Relaxed structures: CsKWF6

The K and Cs atoms of CsKWF6 were arranged in different patterns on the sites that they share. All patterns used one cell of 18 atoms with 4 of these sites, and the atoms and the lattice relaxed.

CsKWF6 (I-4m2), relaxed in LDA (VASP):
{"group": "I-4m2", "cell": {"a": 5.988, "c": 8.464}, "sites": [["Cs", "2c", 0, 0.5, 0.25], ["F", "4e", 0, 0, 0.2316], ["F", "8g", 0.2315, 0.2315, 0], ["K", "2d", 0, 0.5, 0.75], ["W", "2a", 0, 0, 0]]}
